Relaxed structures: VWCr2

One point defect at a time was put into VWCr2: V vacancy; Cr vacancy. The perfect cell has 32 atoms. Its lattice was held, and the atoms relaxed.

VWCr2 (Fm-3m), relaxed in OFR2 (VASP):
{"group": "Fm-3m", "cell": {"a": 5.888}, "sites": [["Cr", "8c", 0.25, 0.25, 0.25], ["V", "4a", 0, 0, 0], ["W", "4b", 0, 0, 0.5]]}

A neutral V vacancy in VWCr2 (Fm-3m), 32-atom cell, relaxed in r2SCAN (VASP):
{"group": "Fm-3m", "cell": {"a": 11.83}, "sites": [["Cr", "32f", 0.1247, 0.1247, 0.1247], ["Cr", "32f", 0.1251, 0.1251, 0.3749], ["V", "4b", 0, 0, 0.5], ["V", "24d", 0, 0.25, 0.25], ["W", "8c", 0.25, 0.25, 0.25], ["W", "24e", 0, 0, 0.2482]]}

A neutral V vacancy in VWCr2 (Fm-3m), 32-atom cell, relaxed in PBEsol (Quantum ESPRESSO):
{"group": "Fm-3m", "cell": {"a": 11.763}, "sites": [["Cr", "32f", 0.1249, 0.1249, 0.3751], ["Cr", "32f", 0.1249, 0.1249, 0.1249], ["V", "4b", 0, 0, 0.5], ["V", "24d", 0, 0.25, 0.25], ["W", "8c", 0.25, 0.25, 0.25], ["W", "24e", 0, 0, 0.248]]}

A neutral V vacancy in VWCr2 (Fm-3m), 32-atom cell, relaxed in OFR2 (VASP):
{"group": "Fm-3m", "cell": {"a": 11.777}, "sites": [["Cr", "32f", 0.1248, 0.1248, 0.1248], ["Cr", "32f", 0.125, 0.125, 0.375], ["V", "4b", 0, 0, 0.5], ["V", "24d", 0, 0.25, 0.25], ["W", "8c", 0.25, 0.25, 0.25], ["W", "24e", 0, 0, 0.248]]}

A neutral Cr vacancy in VWCr2 (Fm-3m), 32-atom cell, relaxed in r2SCAN (VASP):
{"group": "F-43m", "cell": {"a": 11.83}, "sites": [["Cr", "4b", 0, 0, 0.5], ["Cr", "4c", 0.25, 0.25, 0.25], ["Cr", "4d", 0.25, 0.25, 0.75], ["Cr", "24f", 0, 0, 0.2505], ["Cr", "24g", 0.0005, 0.25, 0.75], ["V", "16e", 0.1234, 0.1234, 0.1234], ["V", "16e", 0.1261, 0.1261, 0.6261], ["W", "16e", 0.1221, 0.1221, 0.8779], ["W", "16e", 0.1255, 0.1255, 0.3745]]}

A neutral Cr vacancy in VWCr2 (Fm-3m), 32-atom cell, relaxed in PBEsol (Quantum ESPRESSO):
{"group": "F-43m", "cell": {"a": 11.763}, "sites": [["Cr", "4b", 0, 0, 0.5], ["Cr", "4c", 0.25, 0.25, 0.25], ["Cr", "4d", 0.25, 0.25, 0.75], ["Cr", "24f", 0, 0, 0.2507], ["Cr", "24g", 0.0006, 0.25, 0.75], ["V", "16e", 0.1234, 0.1234, 0.1234], ["V", "16e", 0.1261, 0.1261, 0.6261], ["W", "16e", 0.1219, 0.1219, 0.8781], ["W", "16e", 0.1254, 0.1254, 0.3746]]}

A neutral Cr vacancy in VWCr2 (Fm-3m), 32-atom cell, relaxed in OFR2 (VASP):
{"group": "F-43m", "cell": {"a": 11.777}, "sites": [["Cr", "4b", 0, 0, 0.5], ["Cr", "4c", 0.25, 0.25, 0.25], ["Cr", "4d", 0.25, 0.25, 0.75], ["Cr", "24f", 0, 0, 0.2503], ["Cr", "24g", 0.0005, 0.25, 0.75], ["V", "16e", 0.1234, 0.1234, 0.1234], ["V", "16e", 0.126, 0.126, 0.626], ["W", "16e", 0.1222, 0.1222, 0.8778], ["W", "16e", 0.1255, 0.1255, 0.3745]]}
